Relaxed structures from a DFT study of B on Se's site in InSe (R3m)

They can include metastable forms and reference structures, such as a clean host or a free molecule. Learned potentials proposed many of the starting structures, and made any amorphous part.

A periodic cell (BIn24Se23, net moment 1 μB), relaxed in HSE06:
48
Lattice="-8.0384 2.3205 -8.4174 -2.0096 -8.1217 -8.4174 -10.048 1.1602 8.4174" pbc="T T T"
In -9.964 -5.763 -13.98
Se -9.897 -3.398 -12.799
Se -10.173 -5.777 -9.819
Se -12.062 -2.267 -9.814
Se -6.355 -5.73 -9.266
Se -8.15 -2.606 -9.283
In -12.284 -4.639 -8.599
In -16.148 -4.773 -8.501
In -10.141 -1.169 -8.368
In -6.114 -1.234 -8.355
In -4.144 -4.649 -8.342
In -8.098 2.292 -8.346
In -8.565 -4.905 -7.876
B -9.586 -5.499 -5.852
In -11.74 -4.651 -5.869
In -15.931 -4.635 -5.712
In -14.004 -1.179 -5.739
In -3.911 -4.552 -5.577
In -10.008 -1.148 -5.591
In -5.913 -1.111 -5.587
In -11.961 2.314 -5.561
Se -13.832 -5.735 -4.543
Se -12.029 -2.382 -4.461
Se -15.999 -2.314 -4.468
Se -14.073 1.17 -4.486
Se -5.878 1.234 -4.377
In -8.127 -4.79 -4.292
Se -3.878 -2.229 -4.342
Se -7.944 -2.136 -4.25
Se -9.949 1.158 -4.31
Se -5.723 -5.877 -4.197
Se -12.224 2.227 -1.472
Se -8.136 -4.713 -1.368
Se -10.179 -1.229 -1.365
Se -14.197 -1.226 -1.276
Se -6.027 -1.155 -1.276
Se -16.211 2.239 -1.261
Se -12.213 -4.696 -1.247
Se -2.045 -1.163 -1.224
In -8.155 0.007 -0.256
In -10.181 -3.52 -0.077
In -6.033 -3.516 -0.122
In -12.174 -0.024 -0.09
In -4.042 -0.03 0.086
In -7.835 0.321 2.645
In -9.934 -3.429 2.702
In -11.976 0.058 2.688
Se -9.846 -1.02 3.805

A periodic cell (BIn24Se23, charge -1), relaxed in HSE06:
48
Lattice="-8.0384 2.3205 -8.4174 -2.0096 -8.1217 -8.4174 -10.048 1.1602 8.4174" pbc="T T T"
In -9.965 -5.752 -13.968
Se -9.893 -3.388 -12.798
Se -10.167 -5.876 -9.757
Se -12.043 -2.297 -9.806
Se -6.364 -5.74 -9.245
Se -8.153 -2.64 -9.228
In -12.246 -4.673 -8.573
In -16.133 -4.77 -8.499
In -4.149 -4.67 -8.341
In -10.141 -1.186 -8.349
In -6.12 -1.247 -8.337
In -8.093 2.286 -8.332
In -8.603 -4.976 -7.798
B -9.603 -5.548 -5.753
In -11.703 -4.631 -5.837
In -14.011 -1.128 -5.767
In -15.927 -4.615 -5.715
In -3.916 -4.565 -5.579
In -10.026 -1.129 -5.571
In -5.919 -1.095 -5.574
In -12.013 2.341 -5.571
Se -13.84 -5.73 -4.554
Se -12.068 -2.353 -4.473
Se -16.005 -2.284 -4.499
Se -14.086 1.169 -4.471
Se -3.865 -2.226 -4.375
Se -5.87 1.255 -4.373
In -8.189 -4.716 -4.255
Se -9.978 1.2 -4.325
Se -5.765 -5.843 -4.22
Se -7.952 -2.058 -4.215
Se -10.201 -1.252 -1.455
Se -12.209 2.225 -1.459
Se -5.989 -1.176 -1.374
Se -8.127 -4.698 -1.339
Se -12.206 -4.708 -1.236
Se -14.195 -1.229 -1.25
Se -2.037 -1.175 -1.199
Se -16.203 2.232 -1.243
In -10.185 -3.475 -0.08
In -6.003 -3.481 -0.147
In -8.155 -0.157 -0.148
In -12.125 -0.047 -0.104
In -4.083 -0.059 0.072
In -7.852 0.304 2.591
In -9.948 -3.364 2.705
In -11.935 0.055 2.682
Se -9.859 -1.013 3.887

A periodic cell (BIn24Se23, charge -3), relaxed in HSE06:
48
Lattice="-8.0384 2.3205 -8.4174 -2.0096 -8.1217 -8.4174 -10.048 1.1602 8.4174" pbc="T T T"
In -10.03 -5.796 -14.181
Se -10.004 -3.486 -12.929
Se -6.07 -5.807 -9.698
Se -12.021 -2.362 -9.712
Se -8.072 -2.349 -9.722
Se -10.026 -5.8 -9.416
In -16.064 -4.659 -8.573
In -10.05 -1.187 -8.451
In -6.085 -1.169 -8.492
In -12.112 -4.632 -8.166
In -7.971 -4.587 -8.139
In -16.034 -4.651 -5.785
In -14.029 -1.104 -5.751
In -4.054 -4.67 -5.704
In -10.037 -1.187 -5.657
In -6.076 -1.217 -5.713
In -11.757 -4.798 -5.309
In -8.35 -4.803 -5.288
Se -16.059 -2.319 -4.545
Se -4.021 -2.334 -4.483
Se -10.01 1.188 -4.488
Se -6.011 1.168 -4.529
Se -14.137 -5.82 -4.429
Se -5.971 -5.81 -4.37
Se -12.077 -2.25 -4.421
Se -8.03 -2.255 -4.351
Se -14.015 1.127 -4.373
B -10.057 -5.817 -4.271
Se -12.074 -4.63 -1.37
Se -8.025 -4.643 -1.387
Se -16.085 2.301 -1.392
Se -14.096 -1.176 -1.289
Se -2.035 -1.165 -1.278
Se -10.034 -1.116 -1.306
Se -6.033 -1.147 -1.315
Se -12.021 2.312 -1.329
In -14.096 -3.517 -0.066
In -10.042 -3.461 -0.147
In -5.998 -3.486 -0.114
In -12.061 0.007 -0.075
In -4.063 0.005 -0.028
In -8.018 -0.072 0.242
In -10.025 -3.442 2.639
In -12.04 0.018 2.713
In -4.052 0.029 2.767
In -8.022 0.341 3.088
Se -10.095 -1.207 3.973
In -10.031 1.167 8.287

A periodic cell (BIn24Se23, charge +1), relaxed in HSE06:
48
Lattice="-8.0384 2.3205 -8.4174 -2.0096 -8.1217 -8.4174 -10.048 1.1602 8.4174" pbc="T T T"
In -10.092 -5.768 -14.038
Se -10.127 -3.481 -12.759
Se -12.06 -2.176 -9.898
Se -10.024 -5.899 -9.774
Se -6.084 -5.759 -9.61
Se -8.071 -2.354 -9.616
In -11.967 -4.521 -8.76
In -16.083 -4.661 -8.614
In -10.089 -1.107 -8.472
In -2.035 -8.096 -8.409
In -6.062 -1.147 -8.418
In -8.144 -4.686 -8.334
In -4.092 -4.622 -8.314
In -11.675 -4.057 -6.042
In -16.42 -4.498 -5.844
In -14.072 -1.168 -5.712
In -10.039 -0.995 -5.661
In -18.097 -1.293 -5.612
In -6.051 -1.17 -5.634
In -8.578 -4.75 -5.549
In -4.171 -4.6 -5.523
B -10.615 -6.041 -4.929
Se -12.53 -6.01 -4.488
Se -6.313 -5.759 -4.389
Se -15.996 -2.432 -4.365
Se -8.12 -2.326 -4.439
Se -3.959 -2.201 -4.362
Se -14.03 1.095 -4.378
Se -6.031 1.168 -4.352
Se -12.027 -2.163 -4.349
Se -10.074 1.26 -4.338
Se -8.073 -4.629 -1.321
Se -6.055 -1.131 -1.277
Se -2.007 -1.099 -1.303
Se -16.141 2.324 -1.311
Se -12.025 2.279 -1.262
Se -12.126 -4.597 -1.186
Se -10.045 -1.205 -1.246
Se -14.057 -1.148 -1.179
In -6.024 -3.471 -0.096
In -10.065 -3.512 0.019
In -12.01 -0.034 0.047
In -4.037 0.009 -0.013
In -8.064 -0.039 0.067
In -11.795 -0.181 2.836
In -4.062 0.053 2.772
In -8.011 -0.036 2.894
Se -9.922 -1.412 4.15

A periodic cell (BIn24Se23, charge -2, net moment 1 μB), relaxed in HSE06:
48
Lattice="-8.0384 2.3205 -8.4174 -2.0096 -8.1217 -8.4174 -10.048 1.1602 8.4174" pbc="T T T"
In -10.031 -5.803 -14.144
Se -10.009 -3.492 -12.899
Se -6.071 -5.793 -9.692
Se -12.033 -2.35 -9.71
Se -8.051 -2.357 -9.683
Se -10.035 -5.795 -9.498
In -16.055 -4.654 -8.526
In -10.051 -1.187 -8.438
In -12.09 -4.619 -8.235
In -8.004 -4.623 -8.195
In -4.02 -4.655 -5.7
In -16.045 -4.641 -5.743
In -6.044 -1.159 -5.706
In -14.026 -1.142 -5.725
In -10.042 -1.179 -5.649
In -11.855 -4.744 -5.408
In -8.229 -4.748 -5.362
B -10.052 -5.808 -4.69
Se -16.057 -2.315 -4.502
Se -4.022 -2.321 -4.47
Se -10.012 1.18 -4.455
Se -6.007 1.183 -4.476
Se -14.125 -5.813 -4.418
Se -5.949 -5.807 -4.381
Se -12.068 -2.268 -4.395
Se -8.005 -2.251 -4.382
Se -14.022 1.116 -4.392
Se -16.08 2.321 -1.353
Se -12.059 -4.637 -1.346
Se -8.022 -4.638 -1.342
Se -14.067 -1.166 -1.283
Se -2.031 -1.171 -1.271
Se -10.021 -1.122 -1.292
Se -6.038 -1.128 -1.285
Se -12.014 2.325 -1.302
In -14.087 -3.508 -0.064
In -10.041 -3.459 -0.11
In -5.994 -3.467 -0.09
In -16.103 0 -0.069
In -12.042 0.012 -0.05
In -4.043 0.016 -0.018
In -8.03 -0.036 0.185
In -10.027 -3.464 2.67
In -12.031 0.012 2.736
In -4.035 0.018 2.772
In -8.026 0.222 3.012
Se -10.08 -1.217 3.992
In -10.043 1.165 8.326

A periodic cell (BIn24Se23, net moment 1 μB), relaxed in DD-RSH-CAM:
48
Lattice="-8.0384 2.3205 -8.4174 -2.0096 -8.1217 -8.4174 -10.048 1.1602 8.4174" pbc="T T T"
In -9.963 -5.762 -13.97
Se -9.896 -3.398 -12.789
Se -10.17 -5.774 -9.826
Se -12.063 -2.266 -9.824
Se -6.354 -5.731 -9.276
Se -8.151 -2.603 -9.292
In -12.285 -4.639 -8.611
In -16.149 -4.776 -8.508
In -4.143 -4.649 -8.353
In -10.142 -1.166 -8.377
In -6.113 -1.233 -8.365
In -8.098 2.292 -8.354
In -8.56 -4.903 -7.885
In -11.748 -4.649 -5.863
B -9.587 -5.498 -5.847
In -15.93 -4.634 -5.701
In -14.004 -1.18 -5.729
In -3.909 -4.551 -5.57
In -10.008 -1.148 -5.583
In -5.912 -1.111 -5.58
In -11.961 2.313 -5.554
Se -13.833 -5.737 -4.531
Se -15.999 -2.313 -4.456
Se -14.072 1.169 -4.475
Se -12.028 -2.383 -4.449
Se -5.878 1.233 -4.367
In -8.126 -4.793 -4.28
Se -3.878 -2.229 -4.332
Se -9.948 1.158 -4.301
Se -5.722 -5.877 -4.192
Se -7.943 -2.139 -4.247
Se -12.225 2.226 -1.482
Se -8.138 -4.713 -1.372
Se -10.18 -1.229 -1.376
Se -12.213 -4.697 -1.258
Se -14.196 -1.225 -1.287
Se -6.027 -1.155 -1.288
Se -16.211 2.24 -1.273
Se -2.045 -1.162 -1.236
In -8.154 0.007 -0.266
In -10.184 -3.518 -0.084
In -6.032 -3.514 -0.129
In -12.174 -0.025 -0.099
In -4.041 -0.031 0.077
In -9.933 -3.429 2.713
In -11.977 0.057 2.698
In -7.837 0.318 2.655
Se -9.848 -1.021 3.818

A periodic cell (BIn24Se23, charge -1), relaxed in DD-RSH-CAM:
48
Lattice="-8.0384 2.3205 -8.4174 -2.0096 -8.1217 -8.4174 -10.048 1.1602 8.4174" pbc="T T T"
In -9.964 -5.752 -13.958
Se -9.892 -3.388 -12.788
Se -10.166 -5.875 -9.761
Se -12.043 -2.296 -9.817
Se -6.362 -5.741 -9.254
Se -8.154 -2.638 -9.237
In -12.248 -4.671 -8.584
In -16.133 -4.774 -8.506
In -4.148 -4.669 -8.351
In -10.142 -1.185 -8.358
In -6.119 -1.246 -8.347
In -8.093 2.286 -8.34
In -8.598 -4.973 -7.805
In -11.708 -4.628 -5.83
In -14.011 -1.128 -5.757
B -9.604 -5.55 -5.746
In -15.926 -4.615 -5.705
In -3.914 -4.564 -5.571
In -10.027 -1.13 -5.563
In -5.917 -1.094 -5.567
In -12.014 2.341 -5.563
Se -13.841 -5.731 -4.543
Se -12.069 -2.352 -4.462
Se -16.004 -2.284 -4.488
Se -14.085 1.168 -4.459
Se -3.865 -2.226 -4.365
Se -5.869 1.255 -4.363
Se -9.979 1.2 -4.317
Se -5.764 -5.842 -4.214
In -8.19 -4.717 -4.244
Se -7.95 -2.059 -4.21
Se -10.202 -1.252 -1.466
Se -12.211 2.225 -1.47
Se -5.989 -1.177 -1.385
Se -8.129 -4.699 -1.343
Se -14.195 -1.228 -1.261
Se -16.204 2.233 -1.254
Se -12.206 -4.709 -1.246
Se -2.037 -1.175 -1.211
In -6.002 -3.48 -0.154
In -8.155 -0.159 -0.158
In -10.188 -3.473 -0.087
In -12.125 -0.047 -0.113
In -4.082 -0.061 0.063
In -7.852 0.298 2.597
In -9.947 -3.363 2.715
In -11.935 0.055 2.691
Se -9.86 -1.014 3.899

A periodic cell (BIn24Se23, charge -2, net moment 1 μB), relaxed in DD-RSH-CAM:
48
Lattice="-8.0384 2.3205 -8.4174 -2.0096 -8.1217 -8.4174 -10.048 1.1602 8.4174" pbc="T T T"
In -10.031 -5.803 -14.135
Se -10.008 -3.492 -12.889
Se -6.072 -5.793 -9.703
Se -8.051 -2.357 -9.694
Se -12.032 -2.35 -9.722
Se -10.035 -5.795 -9.505
In -16.055 -4.654 -8.536
In -10.05 -1.187 -8.448
In -12.092 -4.618 -8.245
In -8.002 -4.621 -8.204
In -4.019 -4.654 -5.691
In -16.046 -4.641 -5.734
In -6.043 -1.16 -5.697
In -14.027 -1.142 -5.718
In -10.042 -1.18 -5.639
In -11.859 -4.742 -5.399
In -8.225 -4.746 -5.351
B -10.051 -5.809 -4.676
Se -16.057 -2.315 -4.492
Se -4.021 -2.321 -4.46
Se -6.006 1.183 -4.467
Se -14.126 -5.813 -4.407
Se -5.947 -5.808 -4.371
Se -12.069 -2.266 -4.385
Se -8.005 -2.249 -4.371
Se -14.021 1.114 -4.38
Se -10.012 1.18 -4.445
Se -12.059 -4.636 -1.356
Se -8.023 -4.639 -1.352
Se -16.081 2.321 -1.364
Se -14.068 -1.166 -1.292
Se -2.031 -1.171 -1.281
Se -10.021 -1.121 -1.304
Se -6.038 -1.128 -1.296
Se -12.014 2.325 -1.314
In -14.088 -3.508 -0.073
In -10.041 -3.458 -0.12
In -5.994 -3.468 -0.1
In -16.103 0 -0.078
In -12.042 0.013 -0.06
In -4.043 0.017 -0.027
In -8.031 -0.037 0.176
In -10.027 -3.464 2.678
In -12.031 0.012 2.745
In -4.035 0.018 2.781
In -8.025 0.217 3.022
Se -10.081 -1.219 4.002
In -10.043 1.165 8.317

A periodic cell (BIn24Se23, charge -3), relaxed in DD-RSH-CAM:
48
Lattice="-8.0384 2.3205 -8.4174 -2.0096 -8.1217 -8.4174 -10.048 1.1602 8.4174" pbc="T T T"
In -10.029 -5.796 -14.172
Se -10.003 -3.486 -12.919
Se -6.072 -5.807 -9.709
Se -12.02 -2.363 -9.724
Se -8.072 -2.35 -9.734
Se -10.026 -5.799 -9.422
In -16.063 -4.659 -8.582
In -10.05 -1.188 -8.46
In -12.115 -4.63 -8.176
In -7.969 -4.584 -8.148
In -16.033 -4.651 -5.776
In -4.054 -4.67 -5.696
In -6.075 -1.219 -5.705
In -14.031 -1.103 -5.744
In -10.037 -1.188 -5.648
In -11.759 -4.798 -5.3
In -8.348 -4.802 -5.278
Se -16.058 -2.32 -4.535
Se -4.02 -2.334 -4.473
Se -10.01 1.187 -4.479
Se -6.01 1.166 -4.521
Se -14.136 -5.82 -4.418
Se -5.97 -5.81 -4.36
Se -12.08 -2.251 -4.413
Se -14.015 1.126 -4.361
B -10.057 -5.818 -4.253
Se -8.03 -2.255 -4.34
Se -12.075 -4.629 -1.378
Se -8.025 -4.643 -1.395
Se -16.086 2.301 -1.402
Se -14.096 -1.175 -1.298
Se -2.035 -1.165 -1.287
Se -10.033 -1.114 -1.317
Se -6.034 -1.147 -1.325
Se -12.02 2.313 -1.341
In -10.042 -3.459 -0.156
In -14.099 -3.516 -0.075
In -5.996 -3.487 -0.124
In -16.134 -0.01 -0.084
In -12.06 0.008 -0.084
In -4.064 0.005 -0.038
In -8.019 -0.075 0.232
In -10.024 -3.442 2.647
In -12.039 0.019 2.722
In -4.053 0.029 2.777
In -8.021 0.338 3.097
Se -10.095 -1.207 3.983
In -10.031 1.167 8.278

A periodic cell (BIn24Se23, charge +1), relaxed in DD-RSH-CAM:
48
Lattice="-8.0384 2.3205 -8.4174 -2.0096 -8.1217 -8.4174 -10.048 1.1602 8.4174" pbc="T T T"
In -10.091 -5.769 -14.028
Se -10.128 -3.481 -12.75
Se -12.06 -2.177 -9.909
Se -10.024 -5.896 -9.783
Se -6.082 -5.759 -9.622
Se -8.071 -2.354 -9.625
In -11.971 -4.522 -8.77
In -16.083 -4.661 -8.624
In -10.09 -1.107 -8.482
In -2.035 -8.095 -8.418
In -6.062 -1.147 -8.427
In -8.142 -4.686 -8.343
In -4.092 -4.622 -8.322
In -11.68 -4.056 -6.035
In -16.409 -4.504 -5.835
In -14.073 -1.169 -5.702
In -10.04 -0.994 -5.65
In -18.096 -1.293 -5.601
In -6.05 -1.169 -5.626
In -8.574 -4.748 -5.539
In -4.172 -4.599 -5.513
B -10.616 -6.041 -4.918
Se -12.532 -6.01 -4.48
Se -6.312 -5.76 -4.379
Se -15.995 -2.435 -4.354
Se -8.118 -2.325 -4.43
Se -3.959 -2.199 -4.352
Se -14.028 1.094 -4.366
Se -12.029 -2.162 -4.338
Se -6.028 1.168 -4.343
Se -10.074 1.261 -4.327
Se -8.074 -4.628 -1.332
Se -10.045 -1.204 -1.257
Se -6.056 -1.131 -1.286
Se -2.007 -1.099 -1.314
Se -16.141 2.324 -1.322
Se -12.027 2.277 -1.275
Se -12.126 -4.596 -1.195
Se -14.058 -1.148 -1.19
In -6.024 -3.471 -0.106
In -10.066 -3.51 0.011
In -12.011 -0.034 0.038
In -4.036 0.009 -0.023
In -8.066 -0.036 0.057
In -11.797 -0.177 2.845
In -4.061 0.052 2.781
In -8.012 -0.043 2.905
Se -9.926 -1.412 4.162
